Relaxed structures: Ni2SiO4

In Ni2SiO4, one Si atom in 4 was replaced by B, Ga or Ge. All runs used one cell of 28 atoms, in which the atoms and the lattice relaxed.

B substituting for Si in Ni2SiO4 (Fd-3m), 1 in 4, spin-polarized, relaxed in PBEsol (VASP):
{"group": "P-4m2", "cell": {"a": 5.601, "c": 7.941}, "sites": [["B", "1a", 0, 0, 0], ["Ni", "4j", 0, 0.246, 0.6329], ["Ni", "4k", 0.2383, 0.5, 0.88], ["O", "4j", 0, 0.2226, 0.8888], ["O", "4j", 0, 0.2609, 0.3729], ["O", "4k", 0.2444, 0.5, 0.1309], ["O", "4k", 0.2588, 0.5, 0.622], ["Si", "1c", 0.5, 0.5, 0.5], ["Si", "2g", 0, 0.5, 0.2492]]}

Ge substituting for Si in Ni2SiO4 (Fd-3m), 1 in 4, spin-polarized, relaxed in PBEsol (VASP):
{"group": "P-4m2", "cell": {"a": 5.703, "c": 8.067}, "sites": [["Ge", "1a", 0, 0, 0], ["Ni", "4j", 0, 0.251, 0.622], ["Ni", "4k", 0.2537, 0.5, 0.8734], ["O", "4j", 0, 0.2553, 0.8709], ["O", "4j", 0, 0.2602, 0.3684], ["O", "4k", 0.2375, 0.5, 0.1295], ["O", "4k", 0.2608, 0.5, 0.6186], ["Si", "1c", 0.5, 0.5, 0.5], ["Si", "2g", 0, 0.5, 0.25]]}
